Trigonal V3Mo3Ni2 from first principles

This crystal was modelled from V3Ni (Pm-3n) by replacing 50% of the V by Mo in an ordered pattern.

We optimised the atoms and lattice with plane-wave PBEsol in our DFT code, keeping the symmetry. We then ran OFR2 (VASP) on the result. For comparison we relaxed it with the machine-learned potential PET-OMat-S and r2SCAN (our DFT code).

Computing times, on virtual CPUs of a shared Intel Xeon server
Method | k-points | One run
PBEsol (our DFT code) | 8×8×8 | 1.9 min on 2 CPUs
OFR2 (VASP) | 8×8×8 | not given
r2SCAN (our DFT code) | 8×8×8 | 2 min on 2 CPUs
HSE06 (our DFT code) | 7×7×7 | 3.9 min on 12 CPUs
PET-OMat-S | n/a | under 1 s on 1 CPU
One run is the wall time to compute the 8-atom cell from scratch, at fixed geometry with those k-points, plus any analysis of its bands, orbitals and charges, which differs between methods.

OFR2 is an orbital-free form of r2SCAN, made for metals, which takes the density's Laplacian in place of the kinetic energy density. The density of states is a broadened average over interpolated bands, and can be 20% or more from the value at the Fermi level itself. The spins were started parallel, and another order may lie lower.

The crystal is trigonal (R32). Its primitive cell in extended XYZ format, in Å:
8
Lattice="4.7248 0.0027 0.0027 0.0027 4.7248 -0.0027 0.0027 -0.0027 4.7248" pbc="T T T"
Mo 1.185 4.719 2.366
Mo 2.362 3.542 4.719
Mo 0.009 2.366 3.542
V 3.548 4.718 2.369
V 2.359 1.18 4.718
V 0.009 2.369 1.18
Ni 4.671 0.057 0.057
Ni 2.419 2.308 2.308

Property | PBEsol | PET-OMat-S | OFR2 | r2SCAN
Formation energy (eV/atom) | −0.089 | −0.090 | n/a | n/a
Spin moment per atom (μB) | 0.04 | n/a | 0.17 | 0.30
Volume per atom (Å³) | 13.18 | 13.63 | n/a | n/a
Bulk modulus (GPa) | 242 | 217 | n/a | n/a
Density of states within 0.4 eV of E_F (states/eV per atom) | 1.25 | n/a | 1.16 | 1.04
Shear modulus (GPa) | 107 | 87 | n/a | n/a

It has no band gap in PBEsol, and the states at the Fermi level are mainly V d and Mo d.

At 0 K, PBEsol finds no imaginary vibration at the zone centre. Its PBEsol energy of mixing from V3Ni and Mo3Ni in the Pm-3n structure is −12 meV/atom.